Relaxed structures: NiO2

A uniaxial stress strained NiO2 along [1-100]. Positive strain is tensile. The atoms and the rest of the lattice relaxed, so that the only stress is the imposed one.

NiO2 (P-3m1), relaxed in optPBE-vdW (VASP):
{"group": "P-3m1", "cell": {"a": 2.834, "c": 4.417}, "sites": [["Ni", "1a", 0, 0, 0], ["O", "2d", "1/3", "2/3", 0.2151]]}

NiO2 (P-3m1), -0.75% uniaxial strain along [1-100], relaxed in r2SCAN+D3(BJ) (VASP):
{"group": "C2/m", "cell": {"a": 4.78, "b": 2.785, "c": 4.361, "beta": 90.39}, "sites": [["Ni", "2a", 0, 0, 0], ["O", "4i", 0.1673, 0.5, 0.2167]]}

NiO2 (P-3m1), -0.75% uniaxial strain along [1-100], relaxed in rev-vdW-DF2 (VASP):
{"group": "C2/m", "cell": {"a": 4.834, "b": 2.817, "c": 4.328, "beta": 90.36}, "sites": [["Ni", "2a", 0, 0, 0], ["O", "4i", 0.1672, 0.5, 0.2187]]}

NiO2 (P-3m1), -0.75% uniaxial strain along [1-100], relaxed in optPBE-vdW (VASP):
{"group": "C2/m", "cell": {"a": 4.872, "b": 2.839, "c": 4.429, "beta": 90.4}, "sites": [["Ni", "2a", 0, 0, 0], ["O", "4i", 0.1674, 0.5, 0.2154]]}

NiO2 (P-3m1), -0.75% uniaxial strain along [1-100], relaxed in LDA (SIESTA):
{"group": "C2/m", "cell": {"a": 4.76, "b": 2.775, "c": 4.036, "beta": 90.49}, "sites": [["Ni", "2a", 0, 0, 0], ["O", "4i", 0.1676, 0.5, 0.2317]]}

NiO2 (P-3m1), +0.75% uniaxial strain along [1-100], relaxed in r2SCAN+D3(BJ) (VASP):
{"group": "C2/m", "cell": {"a": 4.852, "b": 2.776, "c": 4.339, "beta": 90.28}, "sites": [["Ni", "2a", 0, 0, 0], ["O", "4i", 0.1664, 0.5, 0.7838]]}

NiO2 (P-3m1), +0.75% uniaxial strain along [1-100], relaxed in rev-vdW-DF2 (VASP):
{"group": "C2/m", "cell": {"a": 4.907, "b": 2.807, "c": 4.299, "beta": 90.31}, "sites": [["Ni", "2a", 0, 0, 0], ["O", "4i", 0.1663, 0.5, 0.7815]]}

NiO2 (P-3m1), +0.75% uniaxial strain along [1-100], relaxed in optPBE-vdW (VASP):
{"group": "C2/m", "cell": {"a": 4.946, "b": 2.829, "c": 4.405, "beta": 90.32}, "sites": [["Ni", "2a", 0, 0, 0], ["O", "4i", 0.1662, 0.5, 0.7851]]}

NiO2 (P-3m1), +0.75% uniaxial strain along [1-100], relaxed in LDA (SIESTA):
{"group": "C2/m", "cell": {"a": 4.832, "b": 2.764, "c": 4.011, "beta": 90.4}, "sites": [["Ni", "2a", 0, 0, 0], ["O", "4i", 0.166, 0.5, 0.7686]]}

NiO2 (P-3m1), +1.5% uniaxial strain along [1-100], relaxed in r2SCAN+D3(BJ) (VASP):
{"group": "C2/m", "cell": {"a": 4.888, "b": 2.771, "c": 4.328, "beta": 90.51}, "sites": [["Ni", "2a", 0, 0, 0], ["O", "4i", 0.1663, 0.5, 0.784]]}

NiO2 (P-3m1), +1.5% uniaxial strain along [1-100], relaxed in rev-vdW-DF2 (VASP):
{"group": "C2/m", "cell": {"a": 4.943, "b": 2.802, "c": 4.286, "beta": 90.59}, "sites": [["Ni", "2a", 0, 0, 0], ["O", "4i", 0.166, 0.5, 0.7817]]}

NiO2 (P-3m1), +1.5% uniaxial strain along [1-100], relaxed in optPBE-vdW (VASP):
{"group": "C2/m", "cell": {"a": 4.983, "b": 2.825, "c": 4.395, "beta": 90.53}, "sites": [["Ni", "2a", 0, 0, 0], ["O", "4i", 0.1661, 0.5, 0.7853]]}

NiO2 (P-3m1), +1.5% uniaxial strain along [1-100], relaxed in LDA (SIESTA):
{"group": "C2/m", "cell": {"a": 4.868, "b": 2.758, "c": 3.999, "beta": 90.73}, "sites": [["Ni", "2a", 0, 0, 0], ["O", "4i", 0.1656, 0.5, 0.7688]]}

NiO2 (P-3m1), +1.5% uniaxial strain along [1-100], other dimensions held, relaxed in r2SCAN+D3(BJ) (VASP):
{"group": "C2/m", "cell": {"a": 4.888, "b": 2.78, "c": 4.35, "beta": 90.0}, "sites": [["Ni", "2a", 0, 0, 0], ["O", "4i", 0.1677, 0.5, 0.7855]]}

NiO2 (P-3m1), +1.5% uniaxial strain along [1-100], other dimensions held, relaxed in rev-vdW-DF2 (VASP):
{"group": "C2/m", "cell": {"a": 4.943, "b": 2.812, "c": 4.311, "beta": 90.0}, "sites": [["Ni", "2a", 0, 0, 0], ["O", "4i", 0.1676, 0.5, 0.7833]]}

NiO2 (P-3m1), +1.5% uniaxial strain along [1-100], other dimensions held, relaxed in optPBE-vdW (VASP):
{"group": "C2/m", "cell": {"a": 4.983, "b": 2.834, "c": 4.417, "beta": 90.0}, "sites": [["Ni", "2a", 0, 0, 0], ["O", "4i", 0.1675, 0.5, 0.7868]]}

NiO2 (P-3m1), +1.5% uniaxial strain along [1-100], other dimensions held, relaxed in LDA (SIESTA):
{"group": "C2/m", "cell": {"a": 4.868, "b": 2.769, "c": 4.021, "beta": 90.0}, "sites": [["Ni", "2a", 0, 0, 0], ["O", "4i", 0.1676, 0.5, 0.7705]]}
